Computed properties of Y2MnAl4Ge2 (I4/mmm)

This crystal was derived from Y2FeAl4Ge2 (I4/mmm) by replacing Fe by Mn.

PBEsol: plane-wave DFT (VASP), gave the structure
SevenNet-0: machine-learned potential, relaxed for itself
r2SCAN: meta-GGA DFT (VASP), at the PBEsol geometry

Computing times, on virtual CPUs of a shared Intel Xeon server
Method | k-points | One run
PBEsol (VASP) | 8×8×8 | 3.1 min on 6 CPUs
r2SCAN (VASP) | 8×8×8 | 6.6 min on 12 CPUs
SevenNet-0 | n/a | under 1 s on 1 CPU
One run is the wall time to compute the 9-atom cell from scratch, at fixed geometry with those k-points, plus any analysis of its bands, orbitals and charges, which differs between methods.

The formation energy's elemental references include antiferromagnetic fcc Mn. The spins were started parallel, and another order may lie lower.

Method | Formation energy (eV/atom) | Spin moment per atom (μB) | Volume per atom (Å³) | Bulk modulus (GPa)
PBEsol | −0.548 | 0.11 | 18.40 | n/a
SevenNet-0 | −0.589 | n/a | 19.12 | 91
r2SCAN | n/a | 0.19 | n/a | n/a

It has no band gap in PBEsol. OFR2 in the program VASP has no result, as it failed a test of convergence.

At 0 K, SevenNet-0 finds no imaginary vibration in a supercell of 36 atoms.

The crystal is tetragonal (I4/mmm). Its primitive cell in JSON:
{"lattice_angstrom": [[0.0, -4.0943, 0.0], [-4.0943, 0.0, 0.0], [2.0472, -2.0472, -9.8792]], "species": ["Al", "Al", "Al", "Al", "Mn", "Ge", "Ge", "Y", "Y"], "fractional": [[0.5675, 0.9325, 0.8649], [0.4325, 0.0675, 0.1351], [0.0675, 0.4325, 0.8649], [0.9325, 0.5675, 0.1351], [0.0, 0.0, 0.0], [0.3342, 0.6658, 0.3316], [0.6658, 0.3342, 0.6684], [0.1847, 0.8153, 0.6305], [0.8153, 0.1847, 0.3695]]}